Crystal record: BaSrCd2Sb4 (P4/nmm)

This crystal was modelled from BaZnSb2 (P4/nmm) by replacing Zn by Cd, then making a 2 + 2 superlattice of Ba and Sr (001) planes (on the ordered crystal's own axes).

How was it computed?
Structure relaxed by r2SCAN in our DFT code. Relaxed separately: PBEsol (our DFT code), the machine-learned potential PET-OMAD-S and the hybrid LC-ωPBE (our DFT code).

Computing times, on virtual CPUs of a shared AMD EPYC server
Method | k-points | One run
r2SCAN (our DFT code) | 6×6×1 | 59 s on 2 CPUs
r2SCAN (VASP) | 6×6×1 | not given
PBEsol (our DFT code) | 6×6×1 | 48 s on 1 CPU
r2SCAN+SOC (our DFT code) | 6×6×1 | 63 s on 6 CPUs
HSE06 (our DFT code) | 4×4×1 | 1.8 min on 2 CPUs
LC-ωPBE (our DFT code) | 4×4×1 | 2.3 min on 2 CPUs
PET-OMAD-S | n/a | under 1 s on 1 CPU
One run is the wall time to compute the 16-atom cell from scratch, at fixed geometry with those k-points, plus any analysis of its bands, orbitals and charges, which differs between methods. Semilocal runs correct the energies, forces and stresses of HSE06 (our DFT code) and LC-ωPBE (our DFT code) for a coarse k-mesh, and a single run's time leaves them out.

A machine-learned potential finds that this structure, once disturbed, distorts and gains at least 13 meV per atom. LC-ωPBE is a long-range-corrected hybrid that was made for molecules, and leaves out a solid's screening.

What does the calculation predict?
Property | Method and value
Formation energy (eV/atom) | r2SCAN gives −0.725, PBEsol gives −0.612, PET-OMAD-S gives −0.601
Volume per atom (Å³) | r2SCAN gives 31.20, PBEsol gives 29.46, PET-OMAD-S gives 29.63, LC-ωPBE gives 30.10

It has no band gap in r2SCAN. It has none in HSE06 either.

What is known of its stability?
At 0 K, PBEsol finds it unstable, with imaginary vibration at the zone centre (down to 83i cm⁻¹).

Where are the atoms?
The crystal is tetragonal (P4/nmm). Its primitive cell in extended XYZ format, in Å:
16
Lattice="4.5304 0 0 0 4.5304 0 0 0 24.3249" pbc="T T T"
Cd 0 0 0.181
Cd 0 0 11.981
Cd 2.265 2.265 0.181
Cd 2.265 2.265 11.981
Sb 0 0 6.081
Sb 0 0 18.244
Sb 2.265 2.265 6.081
Sb 2.265 2.265 18.244
Sb 2.265 0 10.09
Sb 2.265 0 22.648
Sb 0 2.265 2.072
Sb 0 2.265 13.839
Sr 2.265 0 3.46
Sr 0 2.265 8.703
Ba 2.265 0 15.448
Ba 0 2.265 21.039

Sr has 8 Sb at 3.46 to 3.49 Å.